Relaxed structures: InCu7O4

In InCu7O4, one O atom in 8 (3-fold site) was replaced by N or F. All runs used one cell of 24 atoms, in which the atoms and the lattice relaxed.

InCu7O4 (C2/m), relaxed in r2SCAN:
{"group": "C2/m", "cell": {"a": 6.338, "b": 5.975, "c": 9.098, "beta": 99.93}, "sites": [["Cu", "2a", 0, 0, 0], ["Cu", "2c", 0, 0, 0.5], ["Cu", "2d", 0, 0.5, 0.5], ["Cu", "8j", 0.2141, 0.2458, 0.2772], ["In", "2b", 0, 0.5, 0], ["O", "4i", 0.2173, 0, 0.1594], ["O", "4i", 0.2236, 0.5, 0.393]]}

N substituting for O (3-fold site) in InCu7O4 (C2/m), 1 in 8, relaxed in r2SCAN:
24
Lattice="0 5.8238 0 -6.5416 0 -0.5195 -2.5051 -2.9119 8.5499" pbc="T T T"
Cu -6.456 0 -0.51
In -3.227 0 -0.22
Cu -3.385 2.912 -0.242
O -4.832 2.912 0.909
O -1.283 0 1.21
Cu -4.599 1.465 2
Cu -4.599 4.359 2
Cu -1.137 1.446 2.317
Cu -1.137 4.378 2.317
O -4.433 0 3.115
O -1.153 2.912 3.43
Cu -6.129 0 3.879
Cu -6.107 2.912 3.894
Cu -2.881 0 4.132
Cu -2.859 2.912 4.169
O -7.845 0 4.603
O -4.554 2.912 4.913
Cu -7.78 -1.455 5.73
Cu -7.78 1.455 5.73
Cu -4.568 -1.426 6.044
Cu -4.568 1.426 6.044
O -7.614 2.912 6.813
N -4.49 0 7.163
In -2.639 0 8.376

N substituting for O (3-fold site) in InCu7O4 (C2/m), 1 in 8, relaxed in PBEsol:
24
Lattice="0 5.7383 0 -6.4995 0 -0.5707 -2.4213 -2.8691 8.5384" pbc="T T T"
Cu -6.386 0 -0.559
Cu -3.413 2.869 -0.268
In -3.199 0 -0.215
O -4.879 2.869 0.856
O -1.276 0 1.18
Cu -4.599 1.442 1.957
Cu -4.599 4.296 1.957
Cu -1.096 1.41 2.319
Cu -1.096 4.329 2.319
O -4.357 0 3.08
O -1.102 2.869 3.429
Cu -6.053 0 3.826
Cu -6.03 2.869 3.854
Cu -2.827 0 4.113
Cu -2.796 2.869 4.165
O -7.764 0 4.538
O -4.492 2.869 4.882
Cu -7.65 -1.438 5.675
Cu -7.65 1.438 5.675
Cu -4.482 -1.396 6.015
Cu -4.482 1.396 6.015
O -7.443 2.869 6.776
N -4.415 0 7.162
In -2.544 0 8.325

F substituting for O (3-fold site) in InCu7O4 (C2/m), 1 in 8, relaxed in r2SCAN:
24
Lattice="0 5.9445 0 -6.0152 0 -0.5634 -2.2974 -2.9723 9.1422" pbc="T T T"
Cu -5.899 0 -0.546
In -2.826 0 -0.184
Cu -2.255 2.972 0.755
O -4.195 2.972 0.889
O -1.038 0 1.434
Cu -4.168 1.507 2.017
Cu -4.168 4.438 2.017
Cu -1.013 1.509 2.457
Cu -1.013 4.435 2.457
O -4.136 0 3.113
O -0.964 2.972 3.597
Cu -5.724 0 4.072
Cu -5.543 2.972 4.158
Cu -2.772 0 4.359
Cu -2.542 2.972 4.509
O -7.355 0 4.955
O -4.155 2.972 5.356
Cu -7.32 -1.482 6.084
Cu -7.32 1.482 6.084
Cu -4.473 -1.443 6.323
Cu -4.473 1.443 6.323
O -7.151 2.972 7.117
F -4.855 0 7.439
In -8.111 0 8.457

F substituting for O (3-fold site) in InCu7O4 (C2/m), 1 in 8, relaxed in PBEsol:
24
Lattice="0 5.8465 0 -6.0039 0 -0.5895 -2.2486 -2.9232 9.0899" pbc="T T T"
Cu -5.855 0 -0.539
In -2.797 0 -0.254
O -4.215 2.923 0.826
Cu -2.277 2.923 0.771
O -1.059 0 1.415
Cu -4.177 1.486 1.972
Cu -4.177 4.361 1.972
Cu -1 1.485 2.451
Cu -1 4.362 2.451
O -4.103 0 3.074
O -0.92 2.923 3.603
Cu -5.681 0 4.049
Cu -5.491 2.923 4.132
Cu -2.769 0 4.348
Cu -2.498 2.923 4.497
O -7.33 0 4.897
O -4.107 2.923 5.326
Cu -7.236 -1.477 6.019
Cu -7.236 1.477 6.019
Cu -4.443 -1.34 6.198
Cu -4.443 1.34 6.198
O -7.011 2.923 7.103
F -4.861 0 7.451
In -8.101 0 8.346
